Relaxed structures: CaSi2

Films of CaSi2 with (10-11) faces were cut to different thicknesses. Each has the bulk's composition, and bare surfaces. The in-plane lattice was held at the bulk's, and all atoms relaxed.

The (10-11) surface of CaSi2 (R-3m), 6.5 Å film, relaxed in PBEsol (VASP):
6
Lattice="3.8111 -0.0012 0 -1.9052 5.3439 0 0 0 17.5067" pbc="T T F"
Si 1.926 3.796 6.667
Ca 1.923 0.696 7.056
Si 0.021 2.939 7.765
Si -0.021 4.443 9.741
Ca -0.017 1.341 10.451
Si 1.885 3.584 10.84
